Relaxed structures: SrNi2Al9

In SrNi2Al9, one Ni atom in 12 was replaced by Cu or Pd. All runs used one cell of 72 atoms, in which the atoms and the lattice relaxed.

SrNi2Al9 (P6/mmm), relaxed in r2SCAN (our DFT code):
{"group": "P6/mmm", "cell": {"a": 7.867, "c": 3.918}, "sites": [["Al", "3f", 0, 0.5, 0], ["Al", "6m", 0.2129, 0.4258, 0.5], ["Ni", "2c", "1/3", "2/3", 0], ["Sr", "1a", 0, 0, 0]]}

SrNi2Al9 (P6/mmm), relaxed in PBEsol (our DFT code):
{"group": "P6/mmm", "cell": {"a": 7.866, "c": 3.895}, "sites": [["Al", "3f", 0, 0.5, 0], ["Al", "6m", 0.2118, 0.4237, 0.5], ["Ni", "2c", "1/3", "2/3", 0], ["Sr", "1a", 0, 0, 0]]}

SrNi2Al9 (P6/mmm), relaxed in BEEF-vdW (VASP):
{"group": "P6/mmm", "cell": {"a": 7.922, "c": 3.93}, "sites": [["Al", "3f", 0, 0.5, 0], ["Al", "6m", 0.2112, 0.4224, 0.5], ["Ni", "2c", "1/3", "2/3", 0], ["Sr", "1a", 0, 0, 0]]}

SrNi2Al9 (P6/mmm), relaxed in r2SCAN+rVV10 (our DFT code):
{"group": "P6/mmm", "cell": {"a": 7.857, "c": 3.91}, "sites": [["Al", "3f", 0, 0.5, 0], ["Al", "6m", 0.2126, 0.4253, 0.5], ["Ni", "2c", "1/3", "2/3", 0], ["Sr", "1a", 0, 0, 0]]}

SrNi2Al9 (P6/mmm), relaxed in HSE06 (our DFT code):
{"group": "P6/mmm", "cell": {"a": 7.869, "c": 3.918}, "sites": [["Al", "3f", 0, 0.5, 0], ["Al", "6m", 0.212, 0.424, 0.5], ["Ni", "2c", "1/3", "2/3", 0], ["Sr", "1a", 0, 0, 0]]}

Cu substituting for Ni in SrNi2Al9 (P6/mmm), 1 in 12, relaxed in r2SCAN (our DFT code):
{"group": "R32", "cell": {"a": 13.647, "c": 23.508}, "sites": [["Al", "9d", 0, 0.1665, 0], ["Al", "9e", 0, 0.1688, 0.5], ["Al", "18f", 0, 0.1664, 0.1669], ["Al", "18f", 0, 0.8778, 0.4154], ["Al", "18f", 0.0001, 0.8799, 0.0835], ["Al", "18f", 0.0001, 0.8798, 0.2502], ["Al", "18f", 0.0001, 0.4537, 0.9169], ["Al", "18f", 0.0002, 0.4541, 0.5833], ["Al", "18f", 0.0003, 0.4538, 0.75], ["Al", "18f", 0.0007, 0.1673, 0.6668], ["Cu", "3b", 0, 0, 0.5], ["Ni", "3a", 0, 0, 0], ["Ni", "6c", 0, 0, 0.1668], ["Ni", "6c", 0, 0, 0.3336], ["Ni", "9d", 0, 0.333, 0], ["Ni", "9e", 0, 0.3346, 0.5], ["Sr", "9d", 0, 0.6679, 0], ["Sr", "9e", 0, 0.6669, 0.5]]}

Cu substituting for Ni in SrNi2Al9 (P6/mmm), 1 in 12, relaxed in PBEsol (our DFT code):
{"group": "R32", "cell": {"a": 13.646, "c": 23.365}, "sites": [["Al", "9d", 0, 0.1665, 0], ["Al", "9e", 0, 0.1686, 0.5], ["Al", "18f", 0, 0.8788, 0.0835], ["Al", "18f", 0, 0.8766, 0.4153], ["Al", "18f", 0.0001, 0.8787, 0.2503], ["Al", "18f", 0.0001, 0.4548, 0.9169], ["Al", "18f", 0.0002, 0.1665, 0.1669], ["Al", "18f", 0.0002, 0.4551, 0.5833], ["Al", "18f", 0.0003, 0.4549, 0.75], ["Al", "18f", 0.0007, 0.1673, 0.6668], ["Cu", "3b", 0, 0, 0.5], ["Ni", "3a", 0, 0, 0], ["Ni", "6c", 0, 0, 0.1668], ["Ni", "6c", 0, 0, 0.3336], ["Ni", "9d", 0, 0.333, 0], ["Ni", "9e", 0, 0.3345, 0.5], ["Sr", "9d", 0, 0.6681, 0], ["Sr", "9e", 0, 0.6667, 0.5]]}

Cu substituting for Ni in SrNi2Al9 (P6/mmm), 1 in 12, relaxed in BEEF-vdW (VASP):
{"group": "R32", "cell": {"a": 13.747, "c": 23.579}, "sites": [["Al", "9d", 0, 0.1665, 0], ["Al", "9e", 0, 0.1687, 0.5], ["Al", "18f", 0.0001, 0.876, 0.4153], ["Al", "18f", 0.0001, 0.8783, 0.0835], ["Al", "18f", 0.0001, 0.8781, 0.2503], ["Al", "18f", 0.0001, 0.4554, 0.917], ["Al", "18f", 0.0002, 0.1665, 0.1669], ["Al", "18f", 0.0003, 0.4558, 0.5833], ["Al", "18f", 0.0003, 0.4555, 0.75], ["Al", "18f", 0.0008, 0.1673, 0.6668], ["Cu", "3b", 0, 0, 0.5], ["Ni", "3a", 0, 0, 0], ["Ni", "6c", 0, 0, 0.1668], ["Ni", "6c", 0, 0, 0.3336], ["Ni", "9d", 0, 0.333, 0], ["Ni", "9e", 0, 0.3346, 0.5], ["Sr", "9d", 0, 0.6681, 0], ["Sr", "9e", 0, 0.6668, 0.5]]}

Cu substituting for Ni in SrNi2Al9 (P6/mmm), 1 in 12, relaxed in r2SCAN+rVV10 (our DFT code):
{"group": "R32", "cell": {"a": 13.629, "c": 23.458}, "sites": [["Al", "9d", 0, 0.1665, 0], ["Al", "9e", 0, 0.1687, 0.5], ["Al", "18f", 0, 0.1664, 0.1669], ["Al", "18f", 0, 0.8776, 0.4154], ["Al", "18f", 0.0001, 0.8796, 0.0835], ["Al", "18f", 0.0001, 0.8795, 0.2502], ["Al", "18f", 0.0001, 0.454, 0.9169], ["Al", "18f", 0.0002, 0.4543, 0.5833], ["Al", "18f", 0.0003, 0.4541, 0.75], ["Al", "18f", 0.0007, 0.1673, 0.6668], ["Cu", "3b", 0, 0, 0.5], ["Ni", "3a", 0, 0, 0], ["Ni", "6c", 0, 0, 0.1668], ["Ni", "6c", 0, 0, 0.3336], ["Ni", "9d", 0, 0.333, 0], ["Ni", "9e", 0, 0.3346, 0.5], ["Sr", "9d", 0, 0.6678, 0], ["Sr", "9e", 0, 0.6668, 0.5]]}

Cu substituting for Ni in SrNi2Al9 (P6/mmm), 1 in 12, relaxed in HSE06 (our DFT code):
{"group": "R32", "cell": {"a": 13.655, "c": 23.512}, "sites": [["Al", "9d", 0, 0.1664, 0], ["Al", "9e", 0, 0.1692, 0.5], ["Al", "18f", 0.0001, 0.8791, 0.0835], ["Al", "18f", 0.0001, 0.1664, 0.167], ["Al", "18f", 0.0001, 0.8768, 0.4151], ["Al", "18f", 0.0001, 0.879, 0.2503], ["Al", "18f", 0.0002, 0.4546, 0.917], ["Al", "18f", 0.0003, 0.455, 0.5833], ["Al", "18f", 0.0004, 0.4547, 0.75], ["Al", "18f", 0.0009, 0.1674, 0.6668], ["Cu", "3b", 0, 0, 0.5], ["Ni", "3a", 0, 0, 0], ["Ni", "6c", 0, 0, 0.1668], ["Ni", "6c", 0, 0, 0.3335], ["Ni", "9d", 0, 0.3329, 0], ["Ni", "9e", 0, 0.3349, 0.5], ["Sr", "9d", 0, 0.6681, 0], ["Sr", "9e", 0, 0.6672, 0.5]]}

Pd substituting for Ni in SrNi2Al9 (P6/mmm), 1 in 12, relaxed in r2SCAN (our DFT code):
{"group": "R32", "cell": {"a": 13.662, "c": 23.568}, "sites": [["Al", "9d", 0, 0.1663, 0], ["Al", "9e", 0, 0.1722, 0.5], ["Al", "18f", 0.0001, 0.1661, 0.8332], ["Al", "18f", 0.0002, 0.8799, 0.0834], ["Al", "18f", 0.0002, 0.8767, 0.4139], ["Al", "18f", 0.0003, 0.4547, 0.5833], ["Al", "18f", 0.0004, 0.8797, 0.2499], ["Al", "18f", 0.0007, 0.4535, 0.9172], ["Al", "18f", 0.0009, 0.1675, 0.6674], ["Al", "18f", 0.001, 0.4536, 0.7497], ["Ni", "3a", 0, 0, 0], ["Ni", "6c", 0, 0, 0.1665], ["Ni", "6c", 0, 0, 0.3328], ["Ni", "9d", 0, 0.3327, 0], ["Ni", "9e", 0, 0.3364, 0.5], ["Pd", "3b", 0, 0, 0.5], ["Sr", "9d", 0, 0.6692, 0], ["Sr", "9e", 0, 0.669, 0.5]]}

Pd substituting for Ni in SrNi2Al9 (P6/mmm), 1 in 12, relaxed in PBEsol (our DFT code):
{"group": "R32", "cell": {"a": 13.659, "c": 23.425}, "sites": [["Al", "9d", 0, 0.1663, 0], ["Al", "9e", 0, 0.1722, 0.5], ["Al", "18f", 0, 0.166, 0.8332], ["Al", "18f", 0.0002, 0.8789, 0.0834], ["Al", "18f", 0.0002, 0.8754, 0.414], ["Al", "18f", 0.0003, 0.4558, 0.5833], ["Al", "18f", 0.0004, 0.8787, 0.25], ["Al", "18f", 0.0008, 0.4546, 0.9172], ["Al", "18f", 0.0009, 0.1674, 0.6673], ["Al", "18f", 0.0011, 0.4547, 0.7497], ["Ni", "3a", 0, 0, 0], ["Ni", "6c", 0, 0, 0.1666], ["Ni", "6c", 0, 0, 0.3329], ["Ni", "9d", 0, 0.3328, 0], ["Ni", "9e", 0, 0.3365, 0.5], ["Pd", "3b", 0, 0, 0.5], ["Sr", "9d", 0, 0.6691, 0], ["Sr", "9e", 0, 0.6687, 0.5]]}

Pd substituting for Ni in SrNi2Al9 (P6/mmm), 1 in 12, relaxed in BEEF-vdW (VASP):
{"group": "R32", "cell": {"a": 13.76, "c": 23.637}, "sites": [["Al", "9d", 0, 0.1664, 0], ["Al", "9e", 0, 0.1723, 0.5], ["Al", "18f", 0.0001, 0.166, 0.1668], ["Al", "18f", 0.0002, 0.8783, 0.0834], ["Al", "18f", 0.0002, 0.8747, 0.4139], ["Al", "18f", 0.0003, 0.4563, 0.5833], ["Al", "18f", 0.0004, 0.878, 0.25], ["Al", "18f", 0.0008, 0.1674, 0.6673], ["Al", "18f", 0.0008, 0.4552, 0.9172], ["Al", "18f", 0.001, 0.4552, 0.7497], ["Ni", "3a", 0, 0, 0], ["Ni", "6c", 0, 0, 0.1666], ["Ni", "6c", 0, 0, 0.333], ["Ni", "9d", 0, 0.3328, 0], ["Ni", "9e", 0, 0.3366, 0.5], ["Pd", "3b", 0, 0, 0.5], ["Sr", "9d", 0, 0.6692, 0], ["Sr", "9e", 0, 0.6687, 0.5]]}

Pd substituting for Ni in SrNi2Al9 (P6/mmm), 1 in 12, relaxed in r2SCAN+rVV10 (our DFT code):
{"group": "R32", "cell": {"a": 13.643, "c": 23.518}, "sites": [["Al", "9d", 0, 0.1663, 0], ["Al", "9e", 0, 0.1721, 0.5], ["Al", "18f", 0.0001, 0.1661, 0.8332], ["Al", "18f", 0.0002, 0.8797, 0.0834], ["Al", "18f", 0.0002, 0.8764, 0.4139], ["Al", "18f", 0.0003, 0.455, 0.5833], ["Al", "18f", 0.0004, 0.8795, 0.2499], ["Al", "18f", 0.0007, 0.4538, 0.9172], ["Al", "18f", 0.0009, 0.1675, 0.6674], ["Al", "18f", 0.001, 0.4538, 0.7497], ["Ni", "3a", 0, 0, 0], ["Ni", "6c", 0, 0, 0.1666], ["Ni", "6c", 0, 0, 0.3328], ["Ni", "9d", 0, 0.3327, 0], ["Ni", "9e", 0, 0.3364, 0.5], ["Pd", "3b", 0, 0, 0.5], ["Sr", "9d", 0, 0.6692, 0], ["Sr", "9e", 0, 0.6691, 0.5]]}

Pd substituting for Ni in SrNi2Al9 (P6/mmm), 1 in 12, relaxed in HSE06 (our DFT code):
{"group": "R32", "cell": {"a": 13.664, "c": 23.566}, "sites": [["Al", "9d", 0, 0.1663, 0], ["Al", "9e", 0, 0.1723, 0.5], ["Al", "18f", 0.0001, 0.1661, 0.1668], ["Al", "18f", 0.0001, 0.879, 0.0834], ["Al", "18f", 0.0002, 0.8759, 0.414], ["Al", "18f", 0.0003, 0.4556, 0.5832], ["Al", "18f", 0.0004, 0.8788, 0.2499], ["Al", "18f", 0.0008, 0.4544, 0.9173], ["Al", "18f", 0.0009, 0.1675, 0.6673], ["Al", "18f", 0.001, 0.4544, 0.7496], ["Ni", "3a", 0, 0, 0], ["Ni", "6c", 0, 0, 0.1665], ["Ni", "6c", 0, 0, 0.3329], ["Ni", "9d", 0, 0.3327, 0], ["Ni", "9e", 0, 0.3364, 0.5], ["Pd", "3b", 0, 0, 0.5], ["Sr", "9d", 0, 0.6694, 0], ["Sr", "9e", 0, 0.6691, 0.5]]}
